Crystal record: TaNb3Mn2Ru6 (I4mm)

This crystal was modelled from V2MnRu3 (P4/mmm) by replacing V by Ta, then replacing 75% of the Ta by Nb in an ordered pattern.

Method
The geometry is from PBEsol (Quantum ESPRESSO, 50 Ry cutoff) under symmetry constraints. Values from the machine-learned potential MACE-MPA-0 and r2SCAN (VASP) follow a separate relaxation.

Computing times, on virtual CPUs of a shared Intel Xeon server
Method | k-points | One run
PBEsol (Quantum ESPRESSO) | 7×7×7 | 9.2 min on 16 CPUs
r2SCAN (VASP) | 7×7×7 | not given
MS-PBEl (VASP) | 7×7×7 | not given
MACE-MPA-0 | n/a | under 1 s on 1 CPU
One run is the wall time to compute the 12-atom cell from scratch, at fixed geometry with those k-points, plus any analysis of its bands, orbitals and charges, which differs between methods.

The formation energy's elemental references include antiferromagnetic fcc Mn. Bulk TaNb3Mn2Ru6 was computed with parallel spins. At its relaxed geometry under PBEsol, one antiparallel start ends about 50 meV per magnetic atom higher, and no other order was tried.

Structure
data_TaNb3Mn2Ru6
_symmetry_space_group_name_H-M 'I4mm'
_symmetry_Int_Tables_number 107
_cell_length_a 4.431
_cell_length_b 4.431
_cell_length_c 18.071
_cell_angle_alpha 90
_cell_angle_beta 90
_cell_angle_gamma 90
loop_
_atom_site_label
_atom_site_fract_x
_atom_site_fract_y
_atom_site_fract_z
Nb1 0 0 0.1602
Nb2 0 0 0.6602
Nb3 0 0 0.3396
Ta1 0 0 0.8392
Mn1 0 0 0.0002
Mn2 0 0 0.5003
Ru1 0 0.5 0.2504
Ru2 0 0.5 0.0807
Ru3 0 0.5 0.4191

Properties
Formation energy (eV/atom): PBEsol gives −0.168, MACE-MPA-0 gives −0.212, r2SCAN gives −0.356
Spin moment per atom (μB): PBEsol gives 0.72, r2SCAN gives 0.77
Volume per atom (Å³): PBEsol gives 14.78, MACE-MPA-0 gives 15.39, r2SCAN gives 15.32
Bulk modulus (GPa): MACE-MPA-0 gives 213

It has no band gap in PBEsol, and the states at the Fermi level are mainly Ru d and Nb d.

Stability
At 0 K, MACE-MPA-0 finds no imaginary vibration in a supercell of 48 atoms.